Relaxed structures: CaY3Ni8

In CaY3Ni8, one Ni atom in 24 (site 3 of 4) was replaced by Fe or Zn. All runs used one cell of 36 atoms, in which the atoms and the lattice relaxed.

Fe substituting for Ni (site 3 of 4) in CaY3Ni8 (Cm), 1 in 24, spin-polarized, relaxed in r2SCAN:
36
Lattice="-2.5349 1.4635 8.2733 -0.0438 -8.7534 -0.0183 7.5587 4.4146 -0.0183" pbc="T T T"
Ca 2.49 -4.315 -0.001
Ca 7.516 4.39 -0.001
Ni -0.025 -2.915 0.478
Ni 5.003 -2.885 0.46
Ni 2.465 1.503 0.496
Y 2.501 -1.421 0.937
Y 5.015 2.934 0.937
Y -0.061 -5.817 0.983
Ni 6.236 -3.62 2.546
Ni 5.006 -1.442 2.549
Ni 6.286 0.775 2.549
Ni 2.472 -5.824 2.559
Ni 1.228 -3.616 2.565
Ni 3.747 -3.62 2.552
Ni -0.016 -1.46 2.57
Ni 1.255 0.746 2.578
Ni 3.754 0.759 2.565
Y -0.028 -5.836 4.046
Y 2.519 -1.418 4.048
Y 5.021 2.917 4.048
Ni 2.479 -4.361 4.597
Ni -0.009 0.008 4.616
Ni 5.061 0.004 4.595
Y 4.982 -2.95 5.136
Y 0.022 -2.865 5.154
Y 2.525 1.469 5.2
Ni 1.178 -5.053 6.619
Ni 2.475 -2.879 6.643
Ni -0.06 1.481 6.638
Fe -1.303 -5.1 6.67
Ni -1.294 -0.729 6.662
Ni 1.252 -0.699 6.655
Ni 3.756 -0.744 6.673
Ni 5.056 1.508 6.673
Ni 3.766 3.654 6.655
Ca 2.465 1.503 8.245

Fe substituting for Ni (site 3 of 4) in CaY3Ni8 (Cm), 1 in 24, spin-polarized, relaxed in PBEsol:
36
Lattice="-2.5086 1.4484 8.1828 -0.0265 -8.6748 -0.0108 7.4993 4.3603 -0.0108" pbc="T T T"
Ca 2.48 -4.296 -0.002
Ca 7.469 4.345 -0.002
Ni -0.018 -2.89 0.476
Ni 4.976 -2.869 0.465
Ni 2.455 1.479 0.477
Y 2.486 -1.419 0.932
Y 4.98 2.901 0.932
Y -0.038 -5.772 0.962
Ni 2.473 -5.781 2.538
Ni 1.229 -3.592 2.542
Ni 3.733 -3.596 2.535
Ni 6.207 -3.598 2.531
Ni -0.01 -1.45 2.545
Ni 4.979 -1.437 2.532
Ni 1.252 0.734 2.549
Ni 3.732 0.742 2.544
Ni 6.242 0.752 2.532
Y -0.015 -5.785 4.017
Y 2.503 -1.421 4.021
Y 4.991 2.887 4.021
Ni 2.477 -4.33 4.56
Ni -0.002 0.005 4.571
Ni 5.025 -0.005 4.565
Y 0.018 -2.86 5.111
Y 4.968 -2.916 5.1
Y 2.506 1.45 5.144
Fe -1.274 -5.058 6.595
Ni 1.185 -5.027 6.567
Ni 2.473 -2.866 6.582
Ni -1.272 -0.724 6.593
Ni 1.248 -0.708 6.589
Ni 3.747 -0.737 6.601
Ni -0.045 1.472 6.577
Ni 5.02 1.469 6.601
Ni 3.746 3.619 6.589
Ca 2.465 1.474 8.161

Zn substituting for Ni (site 3 of 4) in CaY3Ni8 (Cm), 1 in 24, relaxed in r2SCAN:
36
Lattice="-2.5353 1.4638 8.2705 -0.027 -8.7495 -0.0142 7.5637 4.3982 -0.0142" pbc="T T T"
Ca 2.508 -4.33 0.001
Ca 5.026 0.02 -0.013
Ca 7.534 4.375 0.001
Ni -0.013 -2.916 0.477
Ni 5.022 -2.898 0.463
Ni 2.512 1.471 0.51
Y 2.51 -1.437 0.942
Y 5.03 2.928 0.942
Y -0.048 -5.816 0.989
Ni 2.488 -5.828 2.561
Ni 1.238 -3.623 2.567
Ni 3.764 -3.627 2.558
Ni 6.26 -3.627 2.553
Ni -0.01 -1.462 2.572
Ni 5.023 -1.453 2.561
Ni 1.257 0.744 2.576
Ni 3.763 0.749 2.568
Ni 6.3 0.759 2.561
Y -0.016 -5.834 4.047
Y 2.521 -1.428 4.05
Y 5.028 2.913 4.05
Ni 2.491 -4.361 4.602
Ni -0.012 0.008 4.616
Ni 5.038 0.013 4.588
Y 4.994 -2.952 5.138
Y 0.02 -2.864 5.152
Y 2.512 1.472 5.19
Ni 1.229 -5.079 6.637
Ni 2.489 -2.885 6.645
Zn -1.288 -5.1 6.681
Ni -1.29 -0.728 6.659
Ni 1.254 -0.712 6.655
Ni 3.73 -0.73 6.66
Ni -0.02 1.459 6.651
Ni 5.028 1.517 6.66
Ni 3.774 3.653 6.655

Zn substituting for Ni (site 3 of 4) in CaY3Ni8 (Cm), 1 in 24, relaxed in PBEsol:
36
Lattice="-2.5156 1.4524 8.2081 -0.025 -8.6831 -0.0132 7.5073 4.3632 -0.0132" pbc="T T T"
Ca 2.492 -4.298 0
Ca 7.479 4.34 0
Ni -0.012 -2.894 0.475
Ni 4.986 -2.877 0.462
Ni 2.495 1.459 0.505
Y 2.492 -1.427 0.938
Y 4.993 2.904 0.938
Y -0.046 -5.772 0.983
Ni 2.472 -5.784 2.543
Ni 1.23 -3.597 2.548
Ni 3.737 -3.601 2.54
Ni 6.216 -3.601 2.535
Ni 4.987 -1.442 2.543
Ni 6.253 0.751 2.543
Ni -0.01 -1.45 2.553
Ni 1.248 0.737 2.556
Ni 3.736 0.742 2.551
Y -0.013 -5.791 4.018
Y 2.502 -1.419 4.023
Y 4.991 2.891 4.023
Ni 2.474 -4.328 4.568
Ni -0.011 0.008 4.582
Ni 5.002 0.012 4.556
Y 4.958 -2.928 5.1
Y 0.018 -2.844 5.113
Y 2.493 1.46 5.149
Zn -1.277 -5.061 6.632
Ni 1.222 -5.042 6.588
Ni 2.472 -2.866 6.596
Ni -1.278 -0.722 6.609
Ni 1.245 -0.707 6.605
Ni 3.707 -0.724 6.61
Ni -0.019 1.449 6.602
Ni 4.992 1.5 6.61
Ni 3.745 3.624 6.605
Ca 2.475 1.47 8.193

Zn substituting for Ni (site 3 of 4) in CaY3Ni8 (Cm), 1 in 24, relaxed in HSE06:
36
Lattice="-2.5527 1.4738 8.3015 -0.0385 -8.7737 -0.024 7.579 4.4201 -0.024" pbc="T T T"
Ca 2.497 -4.322 -0.002
Ca 5.028 0.029 -0.022
Ca 7.531 4.396 -0.002
Ni -0.022 -2.922 0.478
Ni 5.02 -2.896 0.454
Ni 2.502 1.488 0.508
Y 2.509 -1.427 0.932
Y 5.029 2.939 0.932
Y -0.06 -5.829 0.993
Ni 2.476 -5.84 2.566
Ni 1.23 -3.625 2.575
Ni 3.761 -3.63 2.562
Ni 6.255 -3.629 2.551
Ni -0.016 -1.464 2.586
Ni 5.025 -1.451 2.562
Ni 1.255 0.754 2.59
Ni 3.762 0.76 2.576
Ni 6.308 0.772 2.562
Y -0.034 -5.844 4.05
Y 2.53 -1.415 4.045
Y 5.03 2.914 4.045
Ni 2.481 -4.367 4.604
Ni -0.018 0.012 4.628
Ni 5.05 0.017 4.594
Y 4.99 -2.974 5.139
Y 0.031 -2.857 5.163
Y 2.51 1.483 5.212
Ni 1.199 -5.077 6.636
Ni 2.475 -2.881 6.649
Zn -1.311 -5.107 6.697
Ni -1.307 -0.725 6.673
Ni 1.248 -0.699 6.665
Ni 3.731 -0.726 6.669
Ni -0.044 1.478 6.66
Ni 5.033 1.53 6.669
Ni 3.768 3.667 6.665
